Relaxed structures: CaAs2

In CaAs2, every Ca atom was replaced by Mg, Sr or Ba. Each began in the structure of CaAs2, and the atoms and the lattice relaxed within its symmetry.

MgAs2 (P21/m), unstable to distortion according to a learned potential, relaxed in r2SCAN (VASP):
{"group": "P2_1/m", "cell": {"a": 4.282, "b": 3.829, "c": 8.18, "beta": 101.48}, "sites": [["As", "2e", 0.4392, 0.25, 0.095], ["As", "2e", 0.463, 0.25, 0.5909], ["Mg", "2e", 0.0366, 0.25, 0.7901]]}

MgAs2 (P21/m), unstable to distortion according to a learned potential, relaxed in PBEsol (VASP):
{"group": "P2_1/m", "cell": {"a": 4.293, "b": 3.814, "c": 7.961, "beta": 100.23}, "sites": [["As", "2e", 0.446, 0.25, 0.1031], ["As", "2e", 0.45, 0.25, 0.5926], ["Mg", "2e", 0.0172, 0.25, 0.799]]}

BaAs2 (P21/m), held on the lattice of CaAs2, relaxed in r2SCAN (VASP) (doubtful: a control may not isolate what it is meant to, or may not be quite as described):
{"group": "P2_1/m", "cell": {"a": 4.442, "b": 3.779, "c": 8.574, "beta": 104.76}, "sites": [["As", "2e", 0.3262, 0.25, 0.5173], ["As", "2e", 0.4757, 0.75, 0.9079], ["Ba", "2e", 0.076, 0.75, 0.2147]]}

BaAs2 (P21/m), held on the lattice of CaAs2, relaxed in PBEsol (VASP) (doubtful: a control may not isolate what it is meant to, or may not be quite as described):
{"group": "P2_1/m", "cell": {"a": 4.321, "b": 3.818, "c": 8.191, "beta": 102.04}, "sites": [["As", "2e", 0.3231, 0.25, 0.5172], ["As", "2e", 0.4659, 0.75, 0.9032], ["Ba", "2e", 0.0772, 0.75, 0.2122]]}
